Relaxed structures: Mg2SnSiN4

The amount of S in Mg2SnSiN4 was varied, by putting it in place of one N atom in cells of 32 and 8 atoms. In each cell the atoms and the lattice relaxed.

S substituting for N in Mg2SnSiN4 (I-4), 6.25% S, relaxed in PBEsol (VASP):
32
Lattice="-4.791 -4.7957 0.0208 -4.762 4.7666 -0.0152 -4.7712 0.0194 -8.9214" pbc="T T T"
Mg -4.813 -0.003 -8.903
N -8.178 -1.263 -7.968
N -6.181 1.328 -7.95
N -10.816 1.439 -7.995
N -8.261 3.4 -7.989
Sn -11.648 -0.189 -6.966
Mg -9.674 -2.213 -6.929
Sn -7.178 0.009 -6.684
Mg -9.539 2.396 -6.678
S -8.444 -3.695 -5.525
N -10.584 -1.109 -5.354
N -5.86 -1.044 -5.438
N -8.511 1.014 -5.447
Si -9.536 -0.032 -4.421
Mg -7.172 2.367 -4.444
Si -4.936 -0.147 -4.278
Mg -7.015 -2.256 -4.243
N -5.789 -3.742 -3.403
N -3.79 -1.108 -3.392
N -8.492 -1.038 -3.388
N -5.866 1.011 -3.377
Mg -2.385 -0.006 -2.279
Sn -4.783 2.411 -2.254
Sn -4.782 -2.447 -2.132
Mg -7.195 -0.009 -2.115
N -3.429 1.349 -1.102
N -6.13 3.435 -1.073
N -6.126 -1.385 -0.96
N -8.219 1.333 -0.921
Mg -4.729 0.043 -0.074
Si -2.371 -2.347 -0.008
Si -2.43 2.352 -0.047

S substituting for N in Mg2SnSiN4 (I-4), 25% S, relaxed in PBEsol (VASP):
8
Lattice="4.9317 0.0603 -0.0104 0.0606 4.9633 -0.1342 2.4861 2.3863 4.6282" pbc="T T T"
Si 2.308 2.346 0.108
Mg 0.117 0.136 0.159
N 3.522 1.504 1.029
N 1.377 3.563 0.957
Sn 2.843 4.73 1.985
Mg 4.833 2.706 2.125
S 6.08 6.013 3.329
N 3.85 3.743 3.686
